Relaxed structures: Ni3Cu4

In Ni3Cu4, every Cu atom was replaced by Co, Ru or Ag. Each began in the structure of Ni3Cu4, and the atoms and the lattice relaxed within its symmetry.

Ni3Ag4 (I4/mmm), held on the lattice of Ni3Cu4, spin-polarized, relaxed in PBEsol (VASP):
{"group": "I4/mmm", "cell": {"a": 2.487, "c": 24.636}, "sites": [["Ag", "4e", 0, 0, 0.151], ["Ag", "4e", 0, 0, 0.43], ["Ni", "2a", 0, 0, 0], ["Ni", "4e", 0, 0, 0.2783]]}
